Relaxed structures: MgPt2Ga

In MgPt2Ga, every Mg atom was replaced by Al, Zn or Ag. Each began in the structure of MgPt2Ga, and the atoms and the lattice relaxed within its symmetry.

MgPt2Ga (I4/mmm), relaxed in WC (GPAW):
{"group": "I4/mmm", "cell": {"a": 4.053, "c": 7.274}, "sites": [["Ga", "2b", 0, 0, 0.5], ["Mg", "2a", 0, 0, 0], ["Pt", "4d", 0, 0.5, 0.25]]}

MgPt2Ga (I4/mmm), relaxed in mBEEF (VASP):
{"group": "I4/mmm", "cell": {"a": 4.001, "c": 7.241}, "sites": [["Ga", "2b", 0, 0, 0.5], ["Mg", "2a", 0, 0, 0], ["Pt", "4d", 0, 0.5, 0.25]]}

AlPt2Ga (started in I4/mmm), unstable to distortion according to a learned potential, relaxed in PBEsol (our DFT code):
{"group": "Fm-3m", "cell": {"a": 6.145}, "sites": [["Al", "4a", 0, 0, 0], ["Ga", "4b", 0, 0, 0.5], ["Pt", "8c", 0.25, 0.25, 0.25]]}

AlPt2Ga (I4/mmm), unstable to distortion according to a learned potential, relaxed in WC (GPAW):
{"group": "I4/mmm", "cell": {"a": 4.357, "c": 6.172}, "sites": [["Al", "2a", 0, 0, 0], ["Ga", "2b", 0, 0, 0.5], ["Pt", "4d", 0, 0.5, 0.25]]}

AlPt2Ga (I4/mmm), unstable to distortion according to a learned potential, relaxed in mBEEF (VASP):
{"group": "I4/mmm", "cell": {"a": 4.315, "c": 6.105}, "sites": [["Al", "2a", 0, 0, 0], ["Ga", "2b", 0, 0, 0.5], ["Pt", "4d", 0, 0.5, 0.25]]}

ZnPt2Ga (I4/mmm), relaxed in PBEsol (our DFT code):
{"group": "I4/mmm", "cell": {"a": 3.98, "c": 7.187}, "sites": [["Ga", "2b", 0, 0, 0.5], ["Pt", "4d", 0, 0.5, 0.25], ["Zn", "2a", 0, 0, 0]]}

ZnPt2Ga (I4/mmm), relaxed in WC (GPAW):
{"group": "I4/mmm", "cell": {"a": 3.994, "c": 7.202}, "sites": [["Ga", "2b", 0, 0, 0.5], ["Pt", "4d", 0, 0.5, 0.25], ["Zn", "2a", 0, 0, 0]]}

ZnPt2Ga (I4/mmm), relaxed in mBEEF (VASP):
{"group": "I4/mmm", "cell": {"a": 3.947, "c": 7.201}, "sites": [["Ga", "2b", 0, 0, 0.5], ["Pt", "4d", 0, 0.5, 0.25], ["Zn", "2a", 0, 0, 0]]}

AgPt2Ga (I4/mmm), unstable to distortion according to a learned potential, relaxed in PBEsol (our DFT code):
{"group": "I4/mmm", "cell": {"a": 4.063, "c": 7.306}, "sites": [["Ag", "2a", 0, 0, 0], ["Ga", "2b", 0, 0, 0.5], ["Pt", "4d", 0, 0.5, 0.25]]}

AgPt2Ga (I4/mmm), unstable to distortion according to a learned potential, relaxed in WC (GPAW):
{"group": "I4/mmm", "cell": {"a": 4.075, "c": 7.325}, "sites": [["Ag", "2a", 0, 0, 0], ["Ga", "2b", 0, 0, 0.5], ["Pt", "4d", 0, 0.5, 0.25]]}

AgPt2Ga (I4/mmm), unstable to distortion according to a learned potential, relaxed in mBEEF (VASP):
{"group": "I4/mmm", "cell": {"a": 4.034, "c": 7.342}, "sites": [["Ag", "2a", 0, 0, 0], ["Ga", "2b", 0, 0, 0.5], ["Pt", "4d", 0, 0.5, 0.25]]}

AgPt2Ga (I4/mmm), held on the lattice of MgPt2Ga, relaxed in r2SCAN (our DFT code):
{"group": "I4/mmm", "cell": {"a": 4.055, "c": 7.265}, "sites": [["Ag", "2a", 0, 0, 0], ["Ga", "2b", 0, 0, 0.5], ["Pt", "4d", 0, 0.5, 0.25]]}

AgPt2Ga (I4/mmm), held on the lattice of MgPt2Ga, relaxed in PBEsol (our DFT code):
{"group": "I4/mmm", "cell": {"a": 4.035, "c": 7.264}, "sites": [["Ag", "2a", 0, 0, 0], ["Ga", "2b", 0, 0, 0.5], ["Pt", "4d", 0, 0.5, 0.25]]}

AgPt2Ga (I4/mmm), held on the lattice of MgPt2Ga, relaxed in WC (GPAW):
{"group": "I4/mmm", "cell": {"a": 4.053, "c": 7.273}, "sites": [["Ag", "2a", 0, 0, 0], ["Ga", "2b", 0, 0, 0.5], ["Pt", "4d", 0, 0.5, 0.25]]}

AgPt2Ga (I4/mmm), held on the lattice of MgPt2Ga, relaxed in mBEEF (VASP):
{"group": "I4/mmm", "cell": {"a": 4.001, "c": 7.24}, "sites": [["Ag", "2a", 0, 0, 0], ["Ga", "2b", 0, 0, 0.5], ["Pt", "4d", 0, 0.5, 0.25]]}
